Relaxed structures: PdCoOSe

Films of PdCoOSe with (11-20) faces were cut to different thicknesses. Each has the bulk's composition, and bare surfaces. Indices refer to the conventional cell of the ordered crystal (R3m). The in-plane lattice was held at the bulk's, and all atoms relaxed.

The (11-20) surface of PdCoOSe (R3m), 4.8 Å film, relaxed in PBE (GPAW):
12
Lattice="6.9135 0.0028 0 -1.4581 5.2982 0 0 0 16.1707" pbc="T T F"
Se 1.36 3.325 6.272
O 4.12 1.932 6.723
Co 3.735 0.136 6.769
Pd 6.01 2.661 6.778
Se 1.961 0.611 8.085
Co 2.856 2.686 8.085
O 3.319 4.59 8.085
Pd 5.244 5.165 8.085
Co 3.735 0.136 9.401
O 4.12 1.932 9.447
Pd 6.01 2.661 9.393
Se 1.36 3.325 9.898

The (11-20) surface of PdCoOSe (R3m), 6.3 Å film, relaxed in PBE (GPAW):
16
Lattice="6.9135 0.0028 0 -1.4581 5.2982 0 0 0 17.756" pbc="T T F"
Se 1.116 3.528 6.279
O 4.011 2.079 6.652
Pd 5.883 2.771 6.695
Co 2.544 2.58 7.749
Co 4.34 0.756 7.822
Se 2.063 0.318 7.933
O 3.41 4.311 8.23
Pd 5.368 4.865 8.254
O 4.139 1.662 9.526
Pd 6.097 2.215 9.502
Se 1.334 2.967 9.823
Co 3.611 3.405 9.934
Co 1.815 5.229 10.007
Pd 6.612 0.122 11.061
O 3.282 4.728 11.104
Se 1.845 0.879 11.477

The (11-20) surface of PdCoOSe (R3m), 7.9 Å film, relaxed in PBE (GPAW):
20
Lattice="6.9135 0.0028 0 -1.4581 5.2982 0 0 0 19.3413" pbc="T T F"
Se 1.446 3.374 6.243
Co 3.919 0.154 6.836
O 4.235 1.959 6.848
Pd 6.093 2.718 6.936
Se 2.007 0.566 7.979
Co 2.848 2.68 8.03
Pd 5.232 5.181 8.201
O 3.272 4.636 8.26
Co 3.449 0.043 9.671
O 3.886 2.033 9.671
Pd 5.872 2.584 9.671
Se 1.257 3.176 9.671
O 3.272 4.636 11.082
Pd 5.232 5.181 11.141
Co 2.848 2.68 11.312
Se 2.007 0.566 11.362
Pd 6.093 2.718 12.405
Co 3.919 0.154 12.505
O 4.235 1.959 12.493
Se 1.446 3.374 13.098

The (11-20) surface of PdCoOSe (R3m), 9.5 Å film, relaxed in PBE (GPAW):
24
Lattice="6.9135 0.0028 0 -1.4581 5.2982 0 0 0 20.9266" pbc="T T F"
Se 1.001 3.836 5.874
O 4.246 2.448 6.808
Se 1.904 0.657 7.191
Co 2.529 2.944 7.308
Pd -0.602 2.711 7.358
Co 4.09 1.128 7.978
Pd 5.275 5.187 8.131
O 3.236 4.641 8.222
Se 1.34 2.742 9.444
O 4.153 1.328 9.888
Co 2.206 4.818 9.864
Pd 6.081 2.016 10.002
Pd 5.352 4.665 10.925
O 3.424 3.977 11.038
Co 2.935 2.169 11.063
Se 2.069 0.093 11.482
O 3.965 1.992 12.704
Pd 6.004 2.538 12.795
Co 3.361 3.777 12.948
Pd 0.127 0.062 13.568
Co 3.258 0.295 13.619
Se 1.175 3.306 13.735
O 3.517 5.097 14.119
Se 1.731 1.187 15.053
